Relaxed structures: GeAs2

Sheets with different numbers of (010) layers were taken from layered GeAs2, stacked as in the bulk. Each sheet stands free in vacuum, and its atoms and in-plane lattice relaxed.

GeAs2 (Pbam), relaxed in r2SCAN+D3(BJ):
{"group": "Pbam", "cell": {"a": 10.278, "b": 14.918, "c": 3.728}, "sites": [["As", "4g", 0.1504, 0.2957, 0], ["As", "4g", 0.2272, 0.5416, 0], ["As", "4h", 0.0594, 0.8991, 0.5], ["As", "4h", 0.1043, 0.6129, 0.5], ["Ge", "4g", 0.0816, 0.1404, 0], ["Ge", "4h", 0.2016, 0.7674, 0.5]]}

GeAs2 (Pbam), relaxed in rVV10:
{"group": "Pbam", "cell": {"a": 10.409, "b": 15.037, "c": 3.843}, "sites": [["As", "4g", 0.1415, 0.2973, 0], ["As", "4g", 0.2276, 0.539, 0], ["As", "4h", 0.065, 0.9031, 0.5], ["As", "4h", 0.1054, 0.6131, 0.5], ["Ge", "4g", 0.0767, 0.1382, 0], ["Ge", "4h", 0.2088, 0.7693, 0.5]]}

GeAs2 (Pbam), relaxed in r2SCAN+D3(BJ)-ATM:
{"group": "Pbam", "cell": {"a": 10.327, "b": 14.994, "c": 3.729}, "sites": [["As", "4g", 0.1515, 0.2961, 0], ["As", "4g", 0.2281, 0.543, 0], ["As", "4h", 0.0585, 0.8981, 0.5], ["As", "4h", 0.1053, 0.6136, 0.5], ["Ge", "4g", 0.0819, 0.1417, 0], ["Ge", "4h", 0.2013, 0.7676, 0.5]]}

A sheet of GeAs2 (Pbam), 1 layer, relaxed in r2SCAN+D3(BJ):
12
Lattice="10.4856 0 0 0 3.7087 0 0 0 19.3482" pbc="T T F"
As 2.76 0 6.673
As 9.893 1.854 7.45
As 4.042 1.854 7.706
Ge 0.811 0 8.158
As 6.808 0 8.879
Ge 8.326 1.854 9.326
Ge 3.083 1.854 10.022
As 1.565 0 10.469
Ge 6.054 0 11.19
As 9.285 1.854 11.642
As 4.651 1.854 11.898
As 8.002 0 12.675

A sheet of GeAs2 (Pbam), 1 layer, relaxed in rVV10:
12
Lattice="10.523 0 0 0 3.805 0 0 0 19.3482" pbc="T T F"
As 2.849 0 6.612
As 9.896 1.903 7.332
As 4.123 1.903 7.717
Ge 0.806 0 8.068
As 6.757 0 8.884
Ge 8.326 1.903 9.281
Ge 3.065 1.903 10.067
As 1.496 0 10.464
Ge 6.067 0 11.28
As 9.384 1.903 11.631
As 4.635 1.903 12.017
As 8.11 0 12.736

A sheet of GeAs2 (Pbam), 1 layer, relaxed in r2SCAN+D3(BJ)-ATM:
12
Lattice="10.5127 0 0 0 3.7089 0 0 0 19.3482" pbc="T T F"
As 2.761 0 6.678
As 9.926 1.854 7.456
As 4.046 1.854 7.709
Ge 0.815 0 8.166
As 6.83 0 8.871
Ge 8.347 1.854 9.323
Ge 3.091 1.854 10.026
As 1.573 0 10.477
Ge 6.071 0 11.182
As 9.302 1.854 11.64
As 4.669 1.854 11.893
As 8.017 0 12.671

A sheet of GeAs2 (Pbam), 2 layers, relaxed in r2SCAN+D3(BJ):
24
Lattice="10.3952 0 0 0 3.7176 0 0 0 26.8684" pbc="T T F"
As 2.719 0 6.666
As 9.747 1.859 7.472
As 3.994 1.859 7.711
Ge 0.768 0 8.146
As 6.733 0 8.982
Ge 8.256 1.859 9.409
Ge 3.017 1.859 10.02
As 1.5 0 10.465
Ge 5.998 0 11.292
As 9.238 1.859 11.72
As 4.559 1.859 11.919
As 7.962 0 12.77
As 2.433 0 14.099
As 5.836 1.859 14.949
As 1.158 1.859 15.148
Ge 4.398 0 15.577
As 8.895 0 16.404
Ge 7.379 1.859 16.848
Ge 2.139 1.859 17.46
As 3.663 0 17.886
Ge 9.627 0 18.722
As 6.402 1.859 19.158
As 0.649 1.859 19.397
As 7.676 0 20.202

A sheet of GeAs2 (Pbam), 2 layers, relaxed in rVV10:
24
Lattice="10.4787 0 0 0 3.8228 0 0 0 26.8684" pbc="T T F"
As 2.775 0 6.576
As 9.77 1.911 7.331
As 4.044 1.911 7.686
Ge 0.734 0 8.036
As 6.702 0 8.937
Ge 8.27 1.911 9.336
Ge 2.97 1.911 10.023
As 1.411 0 10.44
Ge 6.009 0 11.32
As 9.332 1.911 11.695
As 4.54 1.911 11.976
As 8.052 0 12.802
As 2.427 0 14.066
As 5.939 1.911 14.892
As 1.147 1.911 15.174
Ge 4.47 0 15.548
As 9.068 0 16.428
Ge 7.509 1.911 16.845
Ge 2.209 1.911 17.532
As 3.777 0 17.932
Ge 9.744 0 18.832
As 6.435 1.911 19.182
As 0.708 1.911 19.538
As 7.703 0 20.293

A sheet of GeAs2 (Pbam), 2 layers, relaxed in r2SCAN+D3(BJ)-ATM:
24
Lattice="10.4363 0 0 0 3.7186 0 0 0 26.8684" pbc="T T F"
As 2.723 0 6.657
As 9.795 1.859 7.465
As 4 1.859 7.696
Ge 0.774 0 8.142
As 6.765 0 8.96
Ge 8.288 1.859 9.391
Ge 3.032 1.859 10.01
As 1.516 0 10.459
Ge 6.022 0 11.269
As 9.263 1.859 11.705
As 4.585 1.859 11.902
As 7.985 0 12.751
As 2.451 0 14.118
As 5.851 1.859 14.966
As 1.174 1.859 15.163
Ge 4.414 0 15.599
As 8.92 0 16.41
Ge 7.405 1.859 16.859
Ge 2.148 1.859 17.477
As 3.671 0 17.908
Ge 9.662 0 18.726
As 6.436 1.859 19.172
As 0.641 1.859 19.404
As 7.714 0 20.212
